Relaxed structures: Hf2ZrTiN2

One point defect at a time was put into Hf2ZrTiN2: Hf-on-Zr antisite; Hf vacancy. The perfect cell has 24 atoms. Its lattice was held, and the atoms relaxed.

Hf2ZrTiN2 (Amm2), relaxed in PBEsol:
{"group": "Amm2", "cell": {"a": 3.186, "b": 7.496, "c": 7.278}, "sites": [["Hf", "4d", 0, 0.2065, 0.4986], ["N", "2a", 0, 0, 0.016], ["N", "2b", 0.5, 0, 0.4891], ["Ti", "2b", 0.5, 0, 0.2003], ["Zr", "2b", 0.5, 0, 0.7973]]}

A neutral Hf-on-Zr antisite in Hf2ZrTiN2 (Amm2), 24-atom cell, relaxed in r2SCAN:
{"group": "Imm2", "cell": {"a": 7.535, "b": 12.839, "c": 7.338}, "sites": [["Hf", "2a", 0, 0, 0.2022], ["Hf", "8e", 0.2064, 0.3751, 0.5018], ["Hf", "8e", 0.2065, 0.125, 0.4999], ["N", "2a", 0, 0, 0.5078], ["N", "2b", 0, 0.5, 0.5115], ["N", "4d", 0, 0.1236, 0.9855], ["N", "4d", 0, 0.2501, 0.5117], ["N", "4d", 0, 0.3748, 0.9834], ["Ti", "2a", 0, 0, 0.7993], ["Ti", "2b", 0, 0.5, 0.8003], ["Ti", "4d", 0, 0.2491, 0.8008], ["Zr", "2b", 0, 0.5, 0.2029], ["Zr", "4d", 0, 0.2497, 0.2032]]}

A neutral Hf-on-Zr antisite in Hf2ZrTiN2 (Amm2), 24-atom cell, relaxed in PBEsol:
{"group": "Imm2", "cell": {"a": 7.496, "b": 12.745, "c": 7.278}, "sites": [["Hf", "2b", 0, 0.5, 0.202], ["Hf", "8e", 0.2064, 0.1249, 0.5022], ["Hf", "8e", 0.2065, 0.375, 0.5004], ["N", "2a", 0, 0, 0.5108], ["N", "2b", 0, 0.5, 0.5078], ["N", "4d", 0, 0.1252, 0.9841], ["N", "4d", 0, 0.25, 0.5112], ["N", "4d", 0, 0.3762, 0.9858], ["Ti", "2a", 0, 0, 0.7996], ["Ti", "2b", 0, 0.5, 0.7988], ["Ti", "4d", 0, 0.2509, 0.8002], ["Zr", "2a", 0, 0, 0.2026], ["Zr", "4d", 0, 0.2502, 0.2029]]}

A neutral Hf vacancy in Hf2ZrTiN2 (Amm2), 24-atom cell, relaxed in r2SCAN:
23
Lattice="0 0 7.3377 0 -7.535 0 6.4193 -3.7675 3.6689" pbc="T T T"
Hf 0 -2.236 0.01
Zr 1.611 -7.549 1.523
Ti 1.534 -3.818 2.201
N 0 -3.8 3.528
N 3.171 -3.701 3.545
Hf 3.237 -9.034 3.676
N 4.815 -7.565 3.736
Hf 0 -6.101 3.715
Hf 3.275 -5.931 3.68
N 1.67 -7.5 3.777
Zr 1.546 -3.743 5.132
Zr 4.808 -3.781 5.192
Ti 4.885 -7.586 5.87
Ti 1.638 -7.539 5.868
N 3.249 -7.469 7.214
N 0 -0.056 7.194
Hf 0 -5.354 7.321
Hf 3.183 -5.267 7.344
Hf 3.144 -2.163 7.349
N 1.605 -3.798 7.405
N 4.75 -3.733 7.445
Zr 4.874 -7.51 8.801
Ti 4.781 -3.771 9.537

A neutral Hf vacancy in Hf2ZrTiN2 (Amm2), 24-atom cell, relaxed in PBEsol:
23
Lattice="0 0 7.2779 0 -7.4956 0 6.3725 -3.7478 3.639" pbc="T T T"
Hf 0 -2.221 0.014
Zr 1.597 -7.51 1.51
Ti 1.536 -3.792 2.181
N 0 -3.774 3.501
N 3.161 -3.693 3.525
Hf 3.205 -8.996 3.647
N 1.647 -7.463 3.736
N 4.781 -7.522 3.703
Hf 0 -6.056 3.688
Hf 3.25 -5.905 3.657
Zr 4.776 -3.762 5.149
Zr 1.539 -3.718 5.088
Ti 1.623 -7.503 5.811
Ti 4.837 -7.54 5.82
N 0 -0.05 7.144
N 3.211 -7.441 7.164
Hf 0 -5.325 7.263
Hf 3.167 -5.248 7.286
N 1.592 -3.774 7.342
Hf 3.123 -2.157 7.296
N 4.726 -3.715 7.375
Zr 4.834 -7.466 8.727
Ti 4.749 -3.755 9.45
